In2GaP3 (Cc)

In2GaP3 was built from In2GaP3 (Imm2; itself made from InP by substitution) by rearranging the Ga and In atoms into a pattern of space group Cc.

The geometry is from LDA (VASP, 450 eV cutoff) under symmetry constraints. Single-point runs followed with the hybrid PBE0 (VASP) and r2SCAN (VASP). Values from the machine-learned potential MACE-MPA-0 follow a separate relaxation.

Computing times, on virtual CPUs of a shared server
Method | k-points | One run
LDA (VASP) | 4×4×4 | 5.1 min on 2 CPUs
r2SCAN (VASP) | 4×4×4 | 11 min on 2 CPUs
PBE0 (VASP) | 3×3×2 | 12 min on 8 CPUs
MACE-MPA-0 | n/a | under 1 s on 1 CPU
One run is the wall time to compute the 12-atom cell from scratch, at fixed geometry with those k-points, plus any analysis of its bands, orbitals and charges, which differs between methods.

The formation energy's elemental references include orthorhombic P.

Monoclinic, Cc (No. 9), with a = 6.956 Å, b = 12.075 Å, c = 6.944 Å, β = 109.3°
P 4a (0.369, 0.7390, 0.383), 4a (0.393, 0.0842, 0.384), 4a (0.364, 0.4258, 0.360)
In 4a (0.250, 0.2539, 0.500), 4a (0.250, 0.0845, 0.000)
Ga 4a (0.249, 0.5796, 0.499)

In has 4 P at 2.51 to 2.53 Å; Ga has 4 P at 2.34 to 2.37 Å.

Property | Method and value
Band gap (eV) | LDA gives 0.93, PBE0 gives 2.65, r2SCAN gives 1.60
Formation energy (eV/atom) | LDA gives −0.274, MACE-MPA-0 gives −0.286
Volume per atom (Å³) | LDA gives 22.94, MACE-MPA-0 gives 24.70
Bulk modulus (GPa) | MACE-MPA-0 gives 72
Harmonic-mean electron mass (m_e) | LDA gives 0.069, r2SCAN gives 0.106
Harmonic-mean hole mass (m_e) | LDA gives 0.15, r2SCAN gives 0.21

In LDA the gap is direct in this ordered cell; the valence edge is mainly P p; the conduction edge is mainly P s and In s. The tight-binding model GFN1-xTB has no result, as it failed a test of convergence.

At 0 K, MACE-MPA-0 finds no imaginary vibration at the zone centre.